Crystal record: Rb2TlLuCl6 (P4/mmm)

This crystal was derived from Cs2TlInCl6 (P4/mmm; itself made from CsPbI3 by substitution) by replacing In by Sc, then replacing Cs by Rb, then replacing Sc by Lu.

Method
The geometry is from r2SCAN (VASP, 500 eV cutoff) under symmetry constraints. Values from PBEsol (VASP) and the machine-learned potential PET-OMat-S follow a separate relaxation.

Computing times, on virtual CPUs of a shared Intel Xeon server
Method | k-points | One run
r2SCAN (VASP) | 6×6×3 | not given
r2SCAN (GPAW) | 6×6×3 | 19 min on 8 CPUs
PBEsol (VASP) | 6×6×3 | not given
TPSS (VASP) | 6×6×3 | not given
PET-OMat-S | n/a | under 1 s on 1 CPU
One run is the wall time to compute the 10-atom cell from scratch, at fixed geometry with those k-points, plus any analysis of its bands, orbitals and charges, which differs between methods.

A machine-learned potential finds that this structure, once disturbed, distorts and gains at least 77 meV per atom. Spin-orbit coupling is left out of the properties listed below, though the crystal holds Tl.

Properties
Band gap (eV): r2SCAN gives 0.73, PBEsol gives 0.33
Formation energy (eV/atom): r2SCAN gives −2.017, PBEsol gives −1.778, PET-OMat-S gives −1.946
Volume per atom (Å³): r2SCAN gives 35.62, PBEsol gives 34.65, PET-OMat-S gives 36.72
Harmonic-mean electron mass (m_e): r2SCAN gives 0.887, PBEsol gives 0.838
Harmonic-mean hole mass (m_e): r2SCAN gives 0.26, PBEsol gives 0.22

In r2SCAN the gap is indirect; the valence edge is mainly Cl p and Tl s; the conduction edge is mainly Lu d.

Stability
At 0 K, PET-OMat-S finds it unstable, with imaginary vibration at the zone centre (down to 87i cm⁻¹).

Structure
The crystal is tetragonal, P4/mmm (No. 123), with a = 5.576 Å, c = 11.455 Å. Its sites are Cl 2f (0, 1/2, 0), 2g (0, 0, 0.2182), 2e (0, 1/2, 1/2); Lu 1a (0, 0, 0); Rb 2h (1/2, 1/2, 0.3194); Tl 1b (0, 0, 1/2). Rb has 4 Cl at 3.47 Å; Lu has 6 Cl at 2.50 to 2.79 Å; Tl has 6 Cl at 2.79 to 3.23 Å.